Relaxed structures: SrScP

Films of SrScP with (100) faces were cut to different thicknesses. Each has the bulk's composition, and bare surfaces. Indices refer to the conventional cell of the ordered crystal (P4/nmm). The in-plane lattice was held at the bulk's, and all atoms relaxed.

SrScP (P4/nmm), relaxed in r2SCAN+SOC:
{"group": "P4/nmm", "origin": 2, "cell": {"a": 4.194, "c": 9.77}, "sites": [["P", "2c", 0.25, 0.25, 0.1697], ["Sc", "2a", 0.25, 0.75, 0], ["Sr", "2c", 0.25, 0.25, 0.6891]]}

The (100) surface of SrScP (P4/nmm), 4.2 Å film, relaxed in r2SCAN:
6
Lattice="4.1933 0 0 0 9.7754 0 0 0 15.0807" pbc="T T F"
Sc 0 0.035 6.261
P 2.097 8.394 6.607
Sr 2.097 3.094 7.005
Sr 0 6.681 8.076
P 0 1.381 8.474
Sc 2.097 9.74 8.82

The (100) surface of SrScP (P4/nmm), 4.2 Å film, relaxed in PBEsol:
6
Lattice="4.1571 0 0 0 9.4289 0 0 0 15.0807" pbc="T T F"
Sc 0 9.387 6.281
P 2.079 7.981 6.693
Sr 2.079 3.015 6.826
Sr 0 6.414 8.255
P 0 1.448 8.387
Sc 2.079 0.042 8.8

The (100) surface of SrScP (P4/nmm), 4.2 Å film, relaxed in r2SCAN+SOC:
6
Lattice="4.194 0 0 0 9.7699 0 0 0 15.0807" pbc="T T F"
Sc 0 0.04 6.26
P 2.097 8.393 6.6
Sr 2.097 3.092 7.016
Sr 0 6.678 8.065
P 0 1.377 8.481
Sc 2.097 9.73 8.821

The (100) surface of SrScP (P4/nmm), 10.4 Å film, relaxed in r2SCAN:
15
Lattice="4.1933 0 0 0 9.7754 0 0 0 21.3227" pbc="T T F"
Sc 0 9.618 6.212
P 2.097 8.188 6.553
Sr 2.097 3.126 6.687
P 0 1.581 8.484
Sr 0 6.76 8.517
Sc 2.097 0.024 8.556
Sc 0 0.01 10.661
Sr 2.097 3.058 10.661
P 2.097 8.154 10.661
Sc 2.097 0.024 12.766
P 0 1.581 12.839
Sr 0 6.76 12.805
Sr 2.097 3.126 14.636
P 2.097 8.188 14.769
Sc 0 9.618 15.11

The (100) surface of SrScP (P4/nmm), 10.4 Å film, relaxed in PBEsol:
15
Lattice="4.1571 0 0 0 9.4289 0 0 0 21.3227" pbc="T T F"
Sc 0 9.278 6.287
P 2.079 7.842 6.591
Sr 2.079 3.065 6.712
P 0 1.58 8.506
Sc 2.079 0.024 8.583
Sr 0 6.478 8.551
Sc 0 0.005 10.661
Sr 2.079 2.99 10.661
P 2.079 7.809 10.661
Sc 2.079 0.024 12.739
P 0 1.58 12.817
Sr 0 6.478 12.772
Sr 2.079 3.065 14.611
P 2.079 7.842 14.732
Sc 0 9.278 15.036

The (100) surface of SrScP (P4/nmm), 10.4 Å film, relaxed in r2SCAN+SOC:
15
Lattice="4.194 0 0 0 9.7699 0 0 0 21.3227" pbc="T T F"
Sc 0 9.612 6.212
P 2.097 8.182 6.553
Sr 2.097 3.126 6.686
P 0 1.58 8.483
Sr 0 6.755 8.517
Sc 2.097 0.023 8.555
Sc 0 0.011 10.661
Sr 2.097 3.057 10.661
P 2.097 8.15 10.661
Sc 2.097 0.023 12.767
P 0 1.58 12.839
Sr 0 6.755 12.805
Sr 2.097 3.126 14.636
P 2.097 8.182 14.77
Sc 0 9.612 15.111

The (100) surface of SrScP (P4/nmm), 16.6 Å film, relaxed in r2SCAN:
24
Lattice="4.1933 0 0 0 9.7754 0 0 0 27.5647" pbc="T T F"
Sc 0 9.554 6.178
P 2.097 8.125 6.534
Sr 2.097 3.06 6.661
P 0 1.496 8.452
Sr 0 6.698 8.498
Sc 2.097 9.728 8.538
Sr 2.097 3.016 10.633
P 2.097 8.103 10.649
Sc 0 9.748 10.67
P 0 1.673 12.719
Sr 0 6.73 12.745
Sc 2.097 9.758 12.752
Sc 0 0.017 14.813
Sr 2.097 3.045 14.82
P 2.097 8.102 14.845
Sc 2.097 0.027 16.894
P 0 1.673 16.916
Sr 0 6.76 16.932
Sc 0 0.047 19.026
Sr 2.097 3.077 19.067
P 2.097 8.28 19.113
Sr 0 6.716 20.904
P 0 1.651 21.031
Sc 2.097 0.221 21.387

The (100) surface of SrScP (P4/nmm), 16.6 Å film, relaxed in PBEsol:
24
Lattice="4.1571 0 0 0 9.4289 0 0 0 27.5647" pbc="T T F"
Sc 0 9.21 6.275
P 2.079 7.775 6.593
Sr 2.079 2.997 6.697
P 0 1.503 8.492
Sr 0 6.42 8.556
Sc 2.079 9.386 8.582
Sr 2.079 2.952 10.643
P 2.079 7.769 10.676
Sc 0 9.402 10.679
P 0 1.646 12.728
Sr 0 6.438 12.754
Sc 2.079 9.413 12.752
Sc 0 0.016 14.813
Sr 2.079 2.991 14.811
P 2.079 7.783 14.836
Sc 2.079 0.027 16.885
P 0 1.66 16.888
Sr 0 6.477 16.922
Sc 0 0.042 18.983
Sr 2.079 3.009 19.009
P 2.079 7.925 19.073
Sr 0 6.432 20.868
P 0 1.654 20.972
Sc 2.079 0.219 21.289

The (100) surface of SrScP (P4/nmm), 16.6 Å film, relaxed in r2SCAN+SOC:
24
Lattice="4.194 0 0 0 9.7699 0 0 0 27.5647" pbc="T T F"
Sc 0 9.549 6.177
P 2.097 8.119 6.533
Sr 2.097 3.06 6.66
P 0 1.495 8.451
Sr 0 6.694 8.498
Sc 2.097 9.723 8.538
Sr 2.097 3.015 10.632
P 2.097 8.098 10.649
Sc 0 9.743 10.67
P 0 1.673 12.72
Sr 0 6.726 12.745
Sc 2.097 9.753 12.752
Sc 0 0.017 14.813
Sr 2.097 3.044 14.819
P 2.097 8.097 14.845
Sc 2.097 0.027 16.895
P 0 1.672 16.916
Sr 0 6.755 16.933
Sc 0 0.047 19.027
Sr 2.097 3.076 19.066
P 2.097 8.275 19.114
Sr 0 6.71 20.905
P 0 1.651 21.031
Sc 2.097 0.221 21.388

The (100) surface of SrScP (P4/nmm), 22.9 Å film, relaxed in r2SCAN:
33
Lattice="4.1933 0 0 0 9.7754 0 0 0 33.8068" pbc="T T F"
Sc 0 9.593 6.154
P 2.097 8.163 6.507
Sr 2.097 3.097 6.639
P 0 1.534 8.428
Sr 0 6.733 8.468
Sc 2.097 9.765 8.515
Sc 0 0.001 10.641
Sr 2.097 3.047 10.612
P 2.097 8.131 10.619
Sc 2.097 0.021 12.714
P 0 1.695 12.702
Sr 0 6.757 12.713
Sc 0 0.031 14.794
Sr 2.097 3.065 14.805
P 2.097 8.144 14.811
Sc 2.097 0.025 16.903
P 0 1.675 16.903
Sr 0 6.762 16.903
Sc 0 0.031 19.013
Sr 2.097 3.065 19.001
P 2.097 8.144 18.996
Sc 2.097 0.021 21.092
P 0 1.695 21.105
Sr 0 6.757 21.093
Sc 0 0.001 23.166
Sr 2.097 3.047 23.195
P 2.097 8.131 23.188
Sr 0 6.733 25.339
Sc 2.097 9.765 25.292
P 0 1.534 25.378
Sr 2.097 3.097 27.168
P 2.097 8.163 27.3
Sc 0 9.593 27.652

The (100) surface of SrScP (P4/nmm), 22.9 Å film, relaxed in PBEsol:
33
Lattice="4.1571 0 0 0 9.4289 0 0 0 33.8068" pbc="T T F"
Sc 0 9.254 6.27
P 2.079 7.818 6.585
Sr 2.079 3.037 6.696
P 0 1.543 8.491
Sr 0 6.458 8.545
Sc 2.079 9.424 8.578
Sr 2.079 2.983 10.645
Sc 0 0.005 10.673
P 2.079 7.798 10.665
Sc 2.079 0.013 12.74
P 0 1.669 12.732
Sr 0 6.464 12.739
Sc 0 0.032 14.812
Sr 2.079 3.002 14.816
P 2.079 7.813 14.823
Sc 2.079 0.017 16.903
P 0 1.654 16.903
Sr 0 6.471 16.903
Sc 0 0.032 18.995
Sr 2.079 3.002 18.99
P 2.079 7.813 18.983
Sc 2.079 0.013 21.067
P 0 1.669 21.075
Sr 0 6.464 21.067
Sc 0 0.005 23.134
P 2.079 7.798 23.141
Sr 2.079 2.983 23.162
Sc 2.079 9.424 25.228
P 0 1.543 25.316
Sr 0 6.458 25.262
Sr 2.079 3.037 27.11
P 2.079 7.818 27.222
Sc 0 9.254 27.537

The (100) surface of SrScP (P4/nmm), 22.9 Å film, relaxed in r2SCAN+SOC:
33
Lattice="4.194 0 0 0 9.7699 0 0 0 33.8068" pbc="T T F"
Sc 0 9.587 6.152
P 2.097 8.158 6.506
Sr 2.097 3.096 6.637
P 0 1.534 8.427
Sr 0 6.729 8.467
Sc 2.097 9.76 8.513
Sc 0 0.002 10.64
Sr 2.097 3.046 10.61
P 2.097 8.127 10.618
Sc 2.097 0.022 12.714
P 0 1.695 12.702
Sr 0 6.753 12.713
Sc 0 0.03 14.794
Sr 2.097 3.063 14.805
P 2.097 8.139 14.81
Sc 2.097 0.025 16.903
P 0 1.673 16.903
Sr 0 6.757 16.903
Sc 0 0.03 19.013
Sr 2.097 3.063 19.001
P 2.097 8.139 18.996
Sc 2.097 0.022 21.093
P 0 1.695 21.105
Sr 0 6.753 21.094
Sc 0 0.002 23.167
Sr 2.097 3.046 23.197
P 2.097 8.127 23.189
Sr 0 6.729 25.339
Sc 2.097 9.76 25.294
P 0 1.534 25.38
Sr 2.097 3.096 27.17
P 2.097 8.158 27.301
Sc 0 9.587 27.654
